Relaxed structures from a DFT study of interstitial Li in Si2ON2 (Cmc21)

They can include metastable forms and reference structures, such as a clean host or a free molecule. Learned potentials proposed many of the starting structures, and made any amorphous part.

A periodic cell (LiN32O16Si32, charge -2, net moment 1 μB), relaxed in HSE06:
81
Lattice="8.8846 -5.5009 0 -8.8846 -5.5009 0 0 -5.5009 -9.712" pbc="T T T"
O -4.438 -12.444 -9.667
Si 7.235 -10.134 -9.71
O -0.047 -15.33 -9.518
O 4.452 -12.647 -9.488
O 0.028 -9.835 -9.509
N -2.595 -14.427 -8.974
N 2.45 -14.392 -8.982
N -1.912 -11.686 -8.975
N 6.922 -11.66 -8.959
N -6.947 -11.646 -8.986
N 1.997 -11.622 -8.981
N -2.457 -8.92 -8.968
N 2.536 -8.872 -9.026
Si 3.297 -8.983 -7.407
Si -1.549 -11.832 -7.293
Si 1.658 -11.718 -7.299
Si -2.844 -9.068 -7.306
Si -6.019 -9.049 -7.323
Si 5.562 -8.999 -7.259
Si 1.591 -6.328 -7.302
Si -1.606 -6.249 -7.282
O 0.069 -11.982 -7.07
O -4.437 -9.33 -7.11
O -0.01 -6.535 -7.068
N -2.464 -13.05 -6.588
N 2.491 -13.045 -6.559
N -6.897 -10.302 -6.564
N -1.964 -10.313 -6.559
N 2.523 -7.547 -6.561
N 2.208 -10.274 -6.522
N 6.749 -10.321 -6.508
N -2.45 -7.571 -6.543
Li 4.466 -10.726 -5.828
O 4.719 -8.928 -5.664
Si 5.801 -7.601 -4.976
Si -1.6 -10.239 -4.883
Si 1.602 -10.111 -4.921
Si -6.03 -7.399 -4.89
Si -2.813 -7.428 -4.877
Si 2.919 -7.401 -4.898
Si 1.583 -4.666 -4.904
Si -1.589 -4.637 -4.893
O -0.002 -9.884 -4.728
O -4.422 -7.008 -4.749
O 0.009 -4.349 -4.735
O 4.401 -6.87 -4.458
N -2.014 -11.721 -4.154
N 1.984 -11.629 -4.131
N -6.39 -8.901 -4.137
N -2.484 -8.932 -4.12
N 2.428 -8.861 -4.082
N -1.94 -6.168 -4.104
N 1.925 -6.161 -4.139
N 6.554 -8.879 -4.013
Si -7.33 -6.275 -2.47
Si 1.584 -6.295 -2.47
Si 7.267 -6.326 -2.505
Si 2.855 -3.533 -2.457
Si -2.86 -9.068 -2.443
Si 2.867 -9.034 -2.447
Si -1.567 -6.314 -2.433
Si -2.832 -3.555 -2.421
O -0.018 -12.085 -2.261
O 4.45 -9.356 -2.243
O -4.452 -9.317 -2.24
O 0.013 -6.607 -2.201
N -1.991 -10.331 -1.69
N 1.946 -10.282 -1.688
N -2.452 -7.574 -1.687
N 6.413 -7.561 -1.655
N -6.429 -7.528 -1.721
N 2.495 -7.53 -1.683
N -1.96 -4.825 -1.656
N 1.957 -4.788 -1.71
Si -2.878 -7.419 -0.006
Si 2.87 -7.39 -0.018
Si -1.547 -4.677 -0.001
Si -7.355 -4.644 -0.021
Si 1.618 -4.612 -0.023
Si -2.846 -1.91 -0.002
Si 2.882 -1.868 -0.05

A periodic cell (LiN32O16Si32, charge -3), relaxed in HSE06:
81
Lattice="8.8846 -5.5009 0 -8.8846 -5.5009 0 0 -5.5009 -9.712" pbc="T T T"
Si -2.823 -12.821 -9.704
Si 2.804 -12.819 -9.702
Si -7.291 -10.135 -9.699
Si 7.273 -10.134 -9.698
Si -2.908 -7.392 -9.689
Si 2.89 -7.391 -9.688
O -0.009 -15.312 -9.546
Li -0.001 -13.101 -9.525
O -4.417 -12.533 -9.47
O 4.399 -12.531 -9.472
O -0.01 -9.686 -9.508
N -1.822 -11.639 -8.951
N -2.473 -14.358 -8.939
N 2.454 -14.358 -8.939
N -6.918 -11.632 -8.929
N 1.8 -11.64 -8.95
N 6.9 -11.633 -8.932
N -2.533 -8.896 -8.934
N 2.512 -8.895 -8.934
O -0.01 -13.14 -7.709
Si -1.182 -11.891 -7.259
Si 1.16 -11.89 -7.256
Si 2.864 -9.065 -7.251
Si -1.598 -6.278 -7.254
Si 1.578 -6.279 -7.253
Si -2.883 -9.066 -7.25
Si -6.086 -8.973 -7.249
Si 6.066 -8.975 -7.249
O -0.01 -6.571 -7.076
O -4.495 -9.251 -7.036
O 4.476 -9.254 -7.042
N -2.391 -13.001 -6.484
N 2.37 -13 -6.484
N -6.933 -10.277 -6.501
N -2.006 -10.315 -6.515
N 1.987 -10.312 -6.514
N 6.914 -10.277 -6.5
N -2.486 -7.533 -6.508
N 2.469 -7.533 -6.506
Si -1.594 -10.135 -4.879
Si 1.575 -10.135 -4.878
Si -6.024 -7.361 -4.856
Si 6.003 -7.362 -4.856
Si -2.833 -7.355 -4.822
Si 2.814 -7.353 -4.819
Si -1.582 -4.617 -4.818
Si 1.562 -4.617 -4.818
O -0.009 -9.884 -4.645
O -4.433 -7.054 -4.644
O 4.414 -7.05 -4.642
O -0.01 -4.224 -4.638
N -1.986 -11.624 -4.064
N 1.969 -11.623 -4.061
N -6.378 -8.875 -4.075
N -2.486 -8.878 -4.083
N 2.468 -8.878 -4.083
N 6.356 -8.876 -4.075
N -1.901 -6.123 -4.082
N 1.879 -6.122 -4.08
O -0.013 -7.631 -2.767
Si -2.823 -8.978 -2.402
Si 2.803 -8.976 -2.402
Si -1.182 -6.396 -2.434
Si 1.16 -6.397 -2.432
Si -7.304 -6.285 -2.407
Si 7.287 -6.285 -2.409
Si -2.886 -3.566 -2.395
Si 2.866 -3.567 -2.395
O -0.009 -12.074 -2.182
O -4.412 -9.253 -2.174
O 4.392 -9.246 -2.163
N -2.004 -4.807 -1.659
N 1.985 -4.805 -1.657
N -1.992 -10.292 -1.643
N 1.974 -10.291 -1.644
N -6.4 -7.53 -1.64
N -2.385 -7.507 -1.628
N 2.362 -7.507 -1.625
N 6.385 -7.53 -1.641
Si -1.572 -4.619 -0.025
Si 1.552 -4.618 -0.024

A periodic cell (LiN32O16Si32, net moment 1 μB), relaxed in HSE06:
81
Lattice="8.8846 -5.5009 0 -8.8846 -5.5009 0 0 -5.5009 -9.712" pbc="T T T"
O 0.006 -14.61 -9.664
Si 2.899 -12.989 -9.71
Li 0.012 -12.734 -9.705
Si -2.843 -7.402 -9.704
Si 2.864 -7.403 -9.702
O -4.433 -12.61 -9.458
O 4.453 -12.616 -9.455
O 0.012 -9.901 -9.508
N -2.491 -14.488 -8.972
N 2.505 -14.49 -8.972
N -1.867 -11.745 -8.995
N 1.887 -11.748 -8.994
N 6.965 -11.667 -8.952
N -2.479 -8.939 -8.958
N 2.505 -8.943 -8.959
N -6.946 -11.67 -8.949
Si -1.574 -11.861 -7.282
Si 1.594 -11.864 -7.281
Si -6.002 -9.122 -7.31
Si -2.857 -9.091 -7.287
Si 2.878 -9.093 -7.286
Si 6.02 -9.12 -7.309
Si -1.559 -6.34 -7.29
Si 1.579 -6.343 -7.289
O 0.01 -12.195 -7.087
O -4.425 -9.422 -7.049
O 4.445 -9.422 -7.041
O 0.009 -6.657 -7.019
N -2.499 -13.101 -6.542
N 2.519 -13.104 -6.54
N -1.94 -10.35 -6.544
N 1.961 -10.353 -6.544
N -6.925 -10.343 -6.518
N 6.947 -10.34 -6.518
N -2.472 -7.592 -6.527
N 2.489 -7.596 -6.525
Si -1.567 -10.208 -4.865
Si 1.587 -10.21 -4.865
Si -5.983 -7.45 -4.865
Si -2.838 -7.447 -4.856
Si 2.857 -7.449 -4.855
Si 6.002 -7.448 -4.867
Si -1.561 -4.682 -4.851
Si 1.582 -4.685 -4.851
O 0.01 -9.908 -4.643
O -4.411 -7.123 -4.621
O 4.43 -7.123 -4.622
O 0.011 -4.35 -4.603
N -1.963 -11.707 -4.113
N 1.98 -11.71 -4.111
N -6.358 -8.955 -4.099
N -2.465 -8.953 -4.104
N 2.485 -8.955 -4.104
N 6.379 -8.952 -4.099
N -1.904 -6.205 -4.093
N 1.924 -6.208 -4.091
Si -2.822 -9.121 -2.427
Si 2.842 -9.124 -2.426
Si -7.314 -6.365 -2.441
Si 7.331 -6.362 -2.442
Si -1.577 -6.336 -2.418
Si 1.598 -6.338 -2.416
Si -2.893 -3.585 -2.427
Si 2.913 -3.585 -2.427
O 0.008 -12.268 -2.276
O -4.402 -9.416 -2.187
O 4.423 -9.422 -2.188
O 0.01 -6.628 -2.049
N -1.871 -10.346 -1.694
N 1.89 -10.349 -1.696
N -6.365 -7.584 -1.668
N -2.466 -7.602 -1.669
N 2.488 -7.605 -1.667
N 6.38 -7.581 -1.671
N -1.969 -4.833 -1.673
N 1.994 -4.836 -1.673
Si 1.372 -10.153 -0.032
Si -1.358 -10.148 -0.031
Si -2.88 -7.485 0
Si -1.576 -4.675 -0.011
Si 1.601 -4.678 -0.011

A periodic cell (LiN32O16Si32, charge +1), relaxed in DD-RSH-CAM:
81
Lattice="8.8846 -5.5009 0 -8.8846 -5.5009 0 0 -5.5009 -9.712" pbc="T T T"
O 0.011 -15.269 -9.556
Li 0.014 -12.989 -9.643
O -4.457 -12.659 -9.498
O 4.475 -12.654 -9.502
O 0.009 -9.952 -9.521
N -6.936 -11.684 -8.953
N -1.911 -11.727 -8.983
N 1.929 -11.73 -8.983
N 6.956 -11.682 -8.954
N -2.448 -8.938 -8.951
N 2.468 -8.94 -8.951
N -2.449 -14.427 -8.948
N 2.471 -14.43 -8.948
Si -1.576 -11.836 -7.281
Si 1.596 -11.838 -7.281
Si -6.001 -9.085 -7.28
Si -2.849 -9.077 -7.287
Si 2.868 -9.08 -7.287
Si 6.02 -9.084 -7.28
Si -1.562 -6.326 -7.279
Si 1.581 -6.329 -7.277
O 0.01 -12.146 -7.159
O -4.425 -9.345 -7.092
O 4.445 -9.346 -7.095
O 0.009 -6.58 -7.061
N -2.466 -13.086 -6.524
N 2.484 -13.088 -6.522
N -6.889 -10.339 -6.518
N -1.961 -10.342 -6.532
N 1.982 -10.345 -6.529
N 6.911 -10.337 -6.518
N -2.447 -7.588 -6.523
N 2.466 -7.591 -6.522
Si -1.567 -10.198 -4.861
Si 1.587 -10.2 -4.86
Si -5.994 -7.442 -4.856
Si -2.843 -7.442 -4.859
Si 2.863 -7.443 -4.858
Si 6.014 -7.441 -4.857
Si -1.563 -4.685 -4.856
Si 1.585 -4.687 -4.856
O 0.01 -9.95 -4.663
O -4.418 -7.178 -4.652
O 4.438 -7.177 -4.652
O 0.011 -4.414 -4.654
N -1.98 -11.686 -4.096
N 1.999 -11.689 -4.095
N -6.403 -8.937 -4.095
N -2.444 -8.936 -4.096
N 2.463 -8.937 -4.096
N 6.425 -8.935 -4.096
N -1.938 -6.192 -4.088
N 1.957 -6.194 -4.087
Si -2.856 -9.09 -2.44
Si 2.876 -9.091 -2.44
Si -7.298 -6.334 -2.437
Si -1.572 -6.328 -2.424
Si 1.589 -6.33 -2.423
Si 7.318 -6.333 -2.439
Si -2.859 -3.574 -2.436
Si 2.88 -3.578 -2.435
O 0.01 -12.081 -2.233
O -4.43 -9.336 -2.223
O 4.45 -9.33 -2.225
O 0.008 -6.623 -2.085
N -1.974 -10.343 -1.666
N 1.998 -10.345 -1.666
N -6.422 -7.593 -1.665
N -2.443 -7.599 -1.656
N 2.456 -7.603 -1.654
N 6.442 -7.591 -1.664
N -1.979 -4.838 -1.669
N 1.997 -4.841 -1.668
Si -2.898 -7.446 -0.009
Si 2.918 -7.448 -0.009
Si -7.293 -4.69 -0.013
Si -1.57 -4.683 -0.015
Si 1.589 -4.684 -0.013
Si 7.314 -4.687 -0.013
Si -2.831 -1.937 -0.006
Si 2.849 -1.939 -0.005

A periodic cell (LiN32O16Si32, net moment 1 μB), relaxed in DD-RSH-CAM:
81
Lattice="8.8846 -5.5009 0 -8.8846 -5.5009 0 0 -5.5009 -9.712" pbc="T T T"
Si -2.86 -12.922 -9.689
Si 2.857 -12.922 -9.689
Si -7.312 -10.176 -9.692
Si -1.589 -10.15 -9.686
Si 7.309 -10.177 -9.692
Si 1.586 -10.149 -9.686
Si -2.875 -7.396 -9.711
O -0.002 -15.422 -9.459
O -4.434 -12.652 -9.488
O 4.43 -12.653 -9.486
O -0.002 -9.866 -9.538
N -2.444 -14.406 -8.921
N 2.44 -14.404 -8.919
N -6.896 -11.659 -8.909
N 6.893 -11.66 -8.909
N -1.982 -11.646 -8.937
N 1.979 -11.646 -8.937
N -2.477 -8.899 -8.931
N 2.473 -8.897 -8.931
Si -1.583 -11.787 -7.266
Si 1.579 -11.786 -7.267
Si -6.045 -9.046 -7.26
Si -2.89 -9.048 -7.267
Si 2.885 -9.047 -7.267
Si 6.04 -9.047 -7.261
Si -1.579 -6.31 -7.254
Si 1.575 -6.309 -7.255
O -0.002 -12.025 -7.083
O -4.468 -9.311 -7.064
O 4.463 -9.311 -7.064
O -0.002 -6.582 -7.044
N -2.442 -13.058 -6.498
N 2.438 -13.057 -6.498
N -6.938 -10.303 -6.483
N -2.013 -10.306 -6.502
N 2.008 -10.306 -6.502
N 6.934 -10.303 -6.484
N -2.481 -7.559 -6.491
N 2.476 -7.558 -6.491
Si -1.569 -10.157 -4.843
Si 1.565 -10.156 -4.842
Si -6.052 -7.393 -4.832
Si -2.893 -7.427 -4.829
Si 2.889 -7.427 -4.829
Si 6.048 -7.394 -4.833
Si -1.59 -4.671 -4.819
Si 1.587 -4.67 -4.818
O -0.002 -9.816 -4.733
O -4.468 -7.158 -4.63
O 4.464 -7.158 -4.631
O -0.002 -4.415 -4.482
N -1.926 -11.656 -4.083
N 1.922 -11.656 -4.083
N -6.443 -8.893 -4.058
N -2.47 -8.914 -4.062
N 2.466 -8.912 -4.061
N 6.44 -8.894 -4.058
N -2.012 -6.16 -4.065
N 2.009 -6.159 -4.065
Si -2.848 -9.089 -2.396
Si 2.844 -9.088 -2.395
Si -7.507 -6.337 -2.433
Si -1.592 -6.315 -2.414
Si 1.589 -6.314 -2.414
Si 7.499 -6.34 -2.433
Li -0.002 -3.743 -2.372
Si -2.892 -3.509 -2.403
Si 2.888 -3.508 -2.402
O -0.004 -1.831 -2.354
O -4.438 -9.326 -2.191
O 4.434 -9.328 -2.194
O -0.002 -6.525 -2.236
N -6.417 -7.526 -1.652
N 6.41 -7.527 -1.652
N -1.912 -4.761 -1.677
N 1.908 -4.761 -1.677
N -1.973 -10.344 -1.628
N 1.97 -10.342 -1.627
N -2.455 -7.568 -1.638
N 2.452 -7.566 -1.638
Si 2.871 -1.895 0.001

A periodic cell (LiN32O16Si32, charge -1), relaxed in DD-RSH-CAM:
81
Lattice="8.8846 -5.5009 0 -8.8846 -5.5009 0 0 -5.5009 -9.712" pbc="T T T"
Si -2.882 -12.919 -9.687
Si 2.878 -12.919 -9.686
Si -1.592 -10.151 -9.68
Si 1.587 -10.15 -9.68
O -0.002 -15.386 -9.456
O -4.46 -12.65 -9.509
O 4.456 -12.651 -9.507
O -0.002 -9.891 -9.515
N -2.45 -14.394 -8.913
N 2.445 -14.393 -8.912
N -6.909 -11.64 -8.901
N -2.009 -11.638 -8.924
N 2.006 -11.637 -8.925
N 6.905 -11.641 -8.901
N -2.46 -8.889 -8.918
N 2.456 -8.889 -8.918
Si -1.587 -11.774 -7.257
Si 1.583 -11.774 -7.257
Si -6.044 -9.032 -7.254
Si -2.885 -9.033 -7.258
Si 2.88 -9.033 -7.258
Si 6.04 -9.032 -7.255
Si -1.578 -6.295 -7.25
Si 1.574 -6.295 -7.25
O -0.002 -12.007 -7.1
O -4.464 -9.295 -7.059
O 4.46 -9.296 -7.059
O -0.002 -6.575 -7.031
N -2.435 -13.047 -6.486
N 2.431 -13.046 -6.485
N -6.927 -10.296 -6.48
N -2.008 -10.292 -6.488
N 2.004 -10.292 -6.488
N 6.923 -10.295 -6.481
N -2.484 -7.543 -6.483
N 2.48 -7.543 -6.483
Si -1.57 -10.148 -4.816
Si 1.565 -10.147 -4.816
Si -6.088 -7.376 -4.805
Si -2.921 -7.424 -4.821
Si 2.916 -7.424 -4.822
Si 6.083 -7.377 -4.805
Si -1.597 -4.677 -4.817
Si 1.594 -4.676 -4.816
O -0.002 -9.78 -4.691
O -4.494 -7.137 -4.631
O 4.49 -7.138 -4.632
O -0.001 -4.488 -4.514
N -1.887 -11.646 -4.069
N 1.883 -11.645 -4.068
N -6.441 -8.9 -4.062
N -2.499 -8.908 -4.057
N 2.494 -8.907 -4.056
N 6.438 -8.901 -4.063
N -2.032 -6.162 -4.058
N 2.03 -6.162 -4.058
O -0.002 -2.164 -2.794
Si -2.871 -9.1 -2.381
Si 2.868 -9.099 -2.38
Si -7.721 -6.413 -2.433
Si 7.716 -6.415 -2.433
Si -1.599 -6.323 -2.41
Si 1.596 -6.322 -2.411
Li -0.002 -3.882 -2.413
Si -2.846 -3.484 -2.395
Si 2.843 -3.483 -2.393
O -0.002 -6.531 -2.254
O -4.476 -9.27 -2.175
O 4.473 -9.273 -2.18
N -1.91 -4.772 -1.67
N 1.906 -4.772 -1.669
N -1.996 -10.332 -1.633
N 1.992 -10.329 -1.632
N -2.467 -7.561 -1.632
N 2.464 -7.559 -1.632
N -6.526 -7.534 -1.624
N 6.52 -7.535 -1.623
Si -7.315 -4.66 -0.009
Si 7.311 -4.661 -0.01
Si -2.839 -1.881 -0.002
Si 2.835 -1.88 -0.003

A periodic cell (LiN32O16Si32, charge -2, net moment 1 μB), relaxed in DD-RSH-CAM:
81
Lattice="8.8846 -5.5009 0 -8.8846 -5.5009 0 0 -5.5009 -9.712" pbc="T T T"
O -4.439 -12.509 -9.694
Si 7.239 -10.141 -9.705
O -0.041 -15.383 -9.544
O 4.452 -12.692 -9.525
O 0.023 -9.888 -9.54
N -2.569 -14.421 -8.965
N 2.433 -14.387 -8.971
N -1.944 -11.675 -8.966
N 6.905 -11.66 -8.953
N -6.916 -11.637 -8.977
N 2.015 -11.621 -8.973
N -2.438 -8.916 -8.957
N 2.504 -8.864 -9.019
Si 3.287 -8.982 -7.41
Si -1.555 -11.823 -7.293
Si 1.645 -11.717 -7.298
Si -2.844 -9.059 -7.301
Si -6.02 -9.04 -7.318
Si -1.592 -6.252 -7.283
Si 1.599 -6.321 -7.302
Si 5.574 -8.999 -7.25
O 0.058 -11.952 -7.102
O -4.437 -9.277 -7.127
O 0.002 -6.51 -7.097
N -2.45 -13.048 -6.58
N -6.881 -10.302 -6.552
N 2.466 -13.046 -6.548
N -1.982 -10.314 -6.547
N 2.197 -10.28 -6.517
N 6.764 -10.331 -6.508
N -2.427 -7.573 -6.533
N 2.509 -7.549 -6.548
Li 4.468 -10.723 -5.835
O 4.755 -8.947 -5.682
Si 5.808 -7.625 -4.976
Si -1.597 -10.242 -4.877
Si 1.598 -10.116 -4.918
Si -6.031 -7.4 -4.888
Si -2.815 -7.431 -4.874
Si 2.896 -7.402 -4.89
Si 1.578 -4.668 -4.899
Si -1.587 -4.648 -4.893
O -4.424 -7.045 -4.773
O 0.001 -9.916 -4.737
O 0.006 -4.391 -4.742
O 4.394 -6.927 -4.477
N -2.02 -11.718 -4.146
N 2.002 -11.623 -4.12
N -6.412 -8.893 -4.13
N -2.468 -8.928 -4.114
N 2.419 -8.865 -4.078
N -1.961 -6.165 -4.093
N 1.934 -6.155 -4.128
N 6.563 -8.891 -4.007
Si -7.332 -6.267 -2.466
Si 1.58 -6.28 -2.463
Si 7.27 -6.313 -2.503
Si 2.855 -3.523 -2.456
Si -2.859 -9.06 -2.442
Si 2.869 -9.023 -2.443
Si -1.57 -6.306 -2.428
Si -2.832 -3.542 -2.418
O -0.018 -12.026 -2.274
O -4.451 -9.254 -2.268
O 4.452 -9.298 -2.25
O 0.01 -6.545 -2.219
N -2.017 -10.333 -1.677
N 1.97 -10.284 -1.683
N -2.427 -7.579 -1.678
N -6.456 -7.532 -1.713
N 2.466 -7.53 -1.678
N -1.987 -4.826 -1.653
N 1.986 -4.788 -1.697
N 6.443 -7.56 -1.648
Si 2.878 -1.874 -0.051
Si -2.875 -7.426 -0.005
Si 2.87 -7.395 -0.019
Si -1.555 -4.682 -0.004
Si -7.347 -4.648 -0.021
Si 1.613 -4.62 -0.018
Si -2.845 -1.916 -0.001

A periodic cell (LiN32O16Si32, charge -3), relaxed in DD-RSH-CAM:
81
Lattice="8.8846 -5.5009 0 -8.8846 -5.5009 0 0 -5.5009 -9.712" pbc="T T T"
Si -2.824 -12.834 -9.703
Si 2.805 -12.832 -9.702
Si -7.291 -10.139 -9.693
Si 7.273 -10.139 -9.693
Si -2.901 -7.397 -9.687
Si 2.882 -7.397 -9.686
O -0.009 -15.353 -9.557
Li -0.001 -13.097 -9.519
O -4.42 -12.597 -9.508
O 4.401 -12.595 -9.51
O -0.01 -9.75 -9.524
N -2.444 -14.355 -8.925
N 2.425 -14.354 -8.924
N -6.891 -11.623 -8.918
N -1.864 -11.637 -8.935
N 1.843 -11.637 -8.934
N 6.873 -11.624 -8.919
N -2.498 -8.886 -8.925
N 2.476 -8.885 -8.923
O -0.01 -13.091 -7.738
Si -1.186 -11.886 -7.262
Si 1.165 -11.885 -7.26
Si -1.601 -6.267 -7.25
Si -2.875 -9.055 -7.249
Si 2.855 -9.054 -7.248
Si -6.077 -8.969 -7.244
Si 6.057 -8.97 -7.245
Si 1.581 -6.266 -7.249
O -4.485 -9.197 -7.073
O 4.466 -9.199 -7.079
O -0.01 -6.495 -7.106
N -2.37 -13.012 -6.475
N 2.349 -13.011 -6.474
N -6.897 -10.28 -6.487
N -2.025 -10.31 -6.5
N 2.007 -10.307 -6.498
N 6.877 -10.281 -6.487
N -2.454 -7.536 -6.496
N 2.436 -7.534 -6.494
Si -1.591 -10.141 -4.873
Si 1.573 -10.14 -4.871
Si -6.032 -7.369 -4.854
Si 6.012 -7.37 -4.854
Si -2.837 -7.364 -4.82
Si 2.818 -7.363 -4.818
Si -1.59 -4.63 -4.814
Si 1.57 -4.63 -4.813
O -4.438 -7.117 -4.677
O 4.419 -7.115 -4.676
O -0.01 -4.304 -4.672
O -0.009 -9.925 -4.649
N -2.015 -11.617 -4.051
N 1.997 -11.616 -4.05
N -6.414 -8.867 -4.061
N -2.461 -8.874 -4.072
N 2.442 -8.873 -4.07
N 6.393 -8.868 -4.061
N -1.94 -6.119 -4.065
N 1.92 -6.119 -4.063
O -0.011 -7.562 -2.838
Si -2.828 -8.977 -2.401
Si 2.808 -8.975 -2.399
Si -1.192 -6.397 -2.433
Si 1.169 -6.396 -2.432
Si -7.302 -6.272 -2.405
Si 7.285 -6.273 -2.405
Si -2.88 -3.555 -2.391
Si 2.861 -3.555 -2.391
O -0.009 -12.007 -2.211
O -4.418 -9.197 -2.209
O 4.398 -9.192 -2.2
N -2.018 -10.293 -1.63
N 1.999 -10.292 -1.63
N -6.434 -7.531 -1.629
N -2.358 -7.527 -1.615
N 2.334 -7.526 -1.613
N 6.417 -7.532 -1.629
N -2.031 -4.806 -1.645
N 2.011 -4.804 -1.643
Si -1.576 -4.633 -0.02
Si 1.555 -4.631 -0.019

A periodic cell (LiN32O16Si32, net moment 1 μB), relaxed in DD-RSH-CAM:
81
Lattice="8.8846 -5.5009 0 -8.8846 -5.5009 0 0 -5.5009 -9.712" pbc="T T T"
O 0.007 -14.67 -9.678
Si -2.879 -12.993 -9.709
Si 2.899 -12.996 -9.708
Li 0.011 -12.759 -9.696
Si -2.837 -7.415 -9.702
Si 2.857 -7.416 -9.702
O -4.438 -12.677 -9.497
O 4.458 -12.679 -9.496
O 0.011 -9.977 -9.543
N -2.461 -14.478 -8.958
N 2.476 -14.479 -8.957
N -1.9 -11.742 -8.983
N 1.92 -11.743 -8.983
N -6.903 -11.663 -8.935
N 6.925 -11.661 -8.936
N -2.443 -8.937 -8.944
N 2.467 -8.938 -8.943
Si -1.577 -11.853 -7.28
Si 1.597 -11.855 -7.279
Si -6.004 -9.109 -7.305
Si -2.85 -9.082 -7.283
Si 2.87 -9.083 -7.281
Si 6.022 -9.107 -7.304
Si -1.563 -6.326 -7.287
Si 1.583 -6.328 -7.287
O 0.01 -12.134 -7.127
O -4.423 -9.35 -7.083
O 4.443 -9.35 -7.078
O 0.01 -6.583 -7.052
N -2.465 -13.106 -6.525
N 2.484 -13.108 -6.525
N -1.972 -10.358 -6.531
N 1.992 -10.36 -6.53
N -6.885 -10.347 -6.502
N 6.906 -10.345 -6.503
N -2.433 -7.598 -6.515
N 2.45 -7.6 -6.514
Si -1.571 -10.217 -4.861
Si 1.591 -10.218 -4.86
Si -5.988 -7.457 -4.861
Si -2.833 -7.457 -4.855
Si 2.852 -7.458 -4.855
Si 6.007 -7.456 -4.861
Si -1.566 -4.693 -4.848
Si 1.587 -4.694 -4.847
O 0.01 -9.979 -4.678
O -4.41 -7.193 -4.658
O 4.43 -7.194 -4.659
O 0.011 -4.421 -4.638
N -2 -11.698 -4.097
N 2.019 -11.7 -4.096
N -6.395 -8.946 -4.085
N -2.43 -8.946 -4.092
N 2.45 -8.947 -4.092
N 6.417 -8.945 -4.085
N -1.939 -6.2 -4.078
N 1.96 -6.202 -4.077
Si -2.824 -9.11 -2.427
Si 2.844 -9.112 -2.426
Si -7.308 -6.348 -2.436
Si -1.578 -6.331 -2.413
Si 1.6 -6.332 -2.413
Si 7.326 -6.347 -2.437
Si -2.882 -3.575 -2.423
Si 2.902 -3.576 -2.422
O 0.008 -12.19 -2.321
O -4.408 -9.345 -2.225
O 4.428 -9.349 -2.226
O 0.011 -6.585 -2.077
N 1.933 -10.35 -1.677
N -1.915 -10.349 -1.677
N -6.406 -7.591 -1.656
N -2.432 -7.61 -1.653
N 2.453 -7.611 -1.652
N 6.422 -7.59 -1.657
N -2 -4.842 -1.659
N 2.022 -4.845 -1.659
Si -1.373 -10.161 -0.027
Si -7.496 -4.664 -0.026
Si -1.579 -4.687 -0.008
Si 1.602 -4.688 -0.007

A periodic cell (LiN32O16Si32, charge -2, net moment 1 μB), relaxed in HSE06:
81
Lattice="8.8846 -5.5009 0 -8.8846 -5.5009 0 0 -5.5009 -9.712" pbc="T T T"
Si -1.118 -15.752 -9.687
O 4.374 -12.773 -9.497
O -4.432 -12.716 -9.495
O -0.005 -9.921 -9.534
N 2.236 -14.479 -8.953
N -6.962 -11.708 -8.99
N -1.992 -11.683 -8.969
N 1.951 -11.711 -8.986
N 6.905 -11.705 -9.015
N 2.456 -8.953 -8.993
N -2.478 -8.94 -8.987
N -2.308 -14.429 -8.939
Li -0.023 -14.02 -8.253
O -0.278 -4.82 -8.08
Si -6.044 -9.145 -7.351
Si -1.364 -6.15 -7.4
Si 1.587 -11.854 -7.317
Si -1.629 -11.824 -7.303
Si 2.862 -9.086 -7.334
Si 6.03 -9.116 -7.324
Si -2.845 -9.015 -7.312
Si 1.527 -6.351 -7.327
O -0.02 -12.242 -7.171
O -4.442 -9.372 -7.155
O 4.434 -9.403 -7.163
O 0.042 -6.88 -6.883
N 2.458 -13.128 -6.56
N 1.949 -10.353 -6.567
N 2.52 -7.592 -6.568
N -2.432 -7.533 -6.585
N -2.502 -13.087 -6.532
N -6.868 -10.392 -6.508
N -1.959 -10.32 -6.549
N 6.77 -10.371 -6.437
Si -1.582 -10.183 -4.871
Si 1.586 -10.22 -4.886
Si -5.994 -7.476 -4.9
Si 2.86 -7.46 -4.899
Si -2.825 -7.428 -4.935
Si 6.008 -7.437 -4.861
Si 1.574 -4.719 -4.874
Si -1.61 -4.699 -4.847
O 0.01 -9.934 -4.665
O -4.423 -7.166 -4.689
O -0.009 -4.395 -4.67
O 4.429 -7.144 -4.629
N 1.987 -11.726 -4.152
N -1.99 -11.678 -4.118
N -6.387 -8.971 -4.119
N 2.486 -8.967 -4.138
N -2.453 -8.921 -4.116
N 6.402 -8.926 -4.086
N -1.972 -6.194 -4.081
N 1.947 -6.226 -4.113
Si 2.827 -9.142 -2.45
Si -7.325 -6.386 -2.481
Si 2.913 -3.61 -2.451
O -0.005 -12.312 -2.384
Si -2.794 -9.122 -2.424
Si 1.571 -6.362 -2.447
Si -1.595 -6.339 -2.427
Si 7.32 -6.335 -2.437
Si -2.895 -3.574 -2.431
O -4.397 -9.426 -2.232
O 4.415 -9.419 -2.223
O -0.009 -6.606 -2.201
N 1.907 -10.385 -1.746
N -1.846 -10.33 -1.692
N -6.379 -7.609 -1.704
N -2.482 -7.593 -1.678
N 2.446 -7.631 -1.7
N 6.355 -7.569 -1.691
N 1.99 -4.86 -1.698
N -1.984 -4.83 -1.682
Si 1.145 -10.269 -0.124
Si -2.839 -7.501 -0.001
Si 2.787 -7.535 -0.017
Si -1.597 -4.685 -0.02
Si 1.575 -4.704 -0.038
Si -2.894 -1.92 -0.009
Si 2.853 -1.924 -0.021
